Relaxed structures: La8As3PSe4

One point defect at a time was put into La8As3PSe4: P-on-As antisite; H interstitial. The perfect cell has 32 atoms. Its lattice was held, and the atoms relaxed.

La8As3PSe4 (R-3m), relaxed in r2SCAN:
{"group": "R-3m", "cell": {"a": 8.67, "c": 21.335}, "sites": [["As", "9d", 0, 0.5, 0.5], ["La", "6c", 0, 0, 0.2469], ["La", "18h", 0.0039, 0.502, 0.246], ["P", "3b", 0, 0, 0.5], ["Se", "3a", 0, 0, 0], ["Se", "9e", 0, 0.5, 0]]}

La8As3PSe4 (R-3m), relaxed in PBEsol:
{"group": "R-3m", "cell": {"a": 8.556, "c": 20.99}, "sites": [["As", "9d", 0, 0.5, 0.5], ["La", "6c", 0, 0, 0.2477], ["La", "18h", 0.004, 0.502, 0.2467], ["P", "3b", 0, 0, 0.5], ["Se", "3a", 0, 0, 0], ["Se", "9e", 0, 0.5, 0]]}

A neutral P-on-As antisite in La8As3PSe4 (R-3m), 32-atom cell, relaxed in r2SCAN:
{"group": "C2/m", "cell": {"a": 15.017, "b": 8.67, "c": 15.078, "beta": 109.39}, "sites": [["As", "2a", 0, 0, 0], ["As", "4e", 0.25, 0.25, 0], ["As", "4f", 0.25, 0.25, 0.5], ["La", "4i", 0.1249, 0.5, 0.3814], ["La", "4i", 0.125, 0.5, 0.881], ["La", "4i", 0.1251, 0, 0.3811], ["La", "4i", 0.1267, 0, 0.8793], ["La", "8j", 0.1204, 0.2504, 0.6173], ["La", "8j", 0.1222, 0.2533, 0.1193], ["P", "2b", 0, 0.5, 0], ["P", "2c", 0, 0, 0.5], ["P", "2d", 0, 0.5, 0.5], ["Se", "4i", 0.2495, 0, 0.7484], ["Se", "4i", 0.2499, 0.5, 0.7498], ["Se", "8j", 0, 0.25, 0.2502]]}

A neutral P-on-As antisite in La8As3PSe4 (R-3m), 32-atom cell, relaxed in PBEsol:
{"group": "C2/m", "cell": {"a": 14.819, "b": 8.556, "c": 14.839, "beta": 109.44}, "sites": [["As", "2a", 0, 0, 0], ["As", "4e", 0.25, 0.25, 0], ["As", "4f", 0.25, 0.25, 0.5], ["La", "4i", 0.1245, 0.5, 0.3804], ["La", "4i", 0.1247, 0.5, 0.8799], ["La", "4i", 0.1247, 0, 0.38], ["La", "4i", 0.1263, 0, 0.8781], ["La", "8j", 0.1207, 0.2504, 0.6182], ["La", "8j", 0.1226, 0.2534, 0.1204], ["P", "2b", 0, 0.5, 0], ["P", "2c", 0, 0, 0.5], ["P", "2d", 0, 0.5, 0.5], ["Se", "4i", 0.2494, 0, 0.7482], ["Se", "4i", 0.2499, 0.5, 0.7498], ["Se", "8j", 0, 0.25, 0.2502]]}

A neutral H interstitial in La8As3PSe4 (R-3m), 32-atom cell, relaxed in r2SCAN:
33
Lattice="-8.6699 0 0 4.3349 -7.5083 0 4.3349 -2.5028 14.223" pbc="T T T"
La -4.277 -5.017 1.813
La 0.076 -5.049 1.792
La -2.129 -1.295 1.813
La -6.409 -1.305 1.964
As -2.101 -6.175 3.477
P -4.16 -2.604 3.476
As -0.037 -2.602 3.477
As 2.235 -6.296 3.558
H -6.414 -1.303 4.394
La -0.033 -7.635 5.177
La 4.505 -7.607 5.193
La -2.128 -3.777 5.244
La 2.261 -3.663 5.177
Se -4.29 -5.056 7.062
Se 0.082 -5.053 7.065
Se -2.101 -1.265 7.062
Se -6.438 -1.288 7.217
La 2.256 -6.308 8.949
La -2.13 -6.297 8.972
La -4.26 -2.546 8.952
La 0.053 -2.515 8.972
As 0.061 -7.547 10.646
P 4.4 -7.546 10.647
As 2.231 -3.788 10.646
As -2.104 -3.791 10.655
La 2.256 -8.775 12.337
La 6.539 -8.781 12.331
La 4.393 -5.074 12.337
La 0.069 -5.046 12.356
Se -2.103 -6.271 14.204
Se 2.232 -6.294 14.197
Se 0.044 -2.551 14.204
Se -4.253 -2.55 14.204

A neutral H interstitial in La8As3PSe4 (R-3m), 32-atom cell, relaxed in PBEsol:
33
Lattice="-8.5556 0 0 4.2778 -7.4094 0 4.2778 -2.4698 13.9931" pbc="T T T"
La -4.221 -4.95 1.774
La 0.074 -4.983 1.752
La -2.101 -1.279 1.774
La -6.325 -1.288 1.905
As -2.072 -6.102 3.426
P -4.115 -2.564 3.425
As -0.03 -2.564 3.426
As 2.205 -6.213 3.506
H -6.334 -1.283 4.314
La -0.025 -7.53 5.111
La 4.439 -7.503 5.128
La 2.231 -3.623 5.111
La -2.1 -3.727 5.172
Se -4.235 -4.991 6.949
Se -2.073 -1.247 6.949
Se 0.083 -4.987 6.951
Se -6.352 -1.272 7.092
La -2.102 -6.215 8.81
La 2.227 -6.225 8.792
La -4.204 -2.512 8.789
La 0.054 -2.481 8.81
As 0.059 -7.448 10.473
P 4.343 -7.447 10.474
As -2.076 -3.741 10.482
As 2.202 -3.737 10.473
La 6.453 -8.665 12.146
La 2.227 -8.659 12.151
La 0.07 -4.98 12.171
La 4.334 -5.008 12.151
Se -2.075 -6.189 13.972
Se 2.203 -6.211 13.972
Se -4.197 -2.516 13.973
Se 0.044 -2.518 13.972
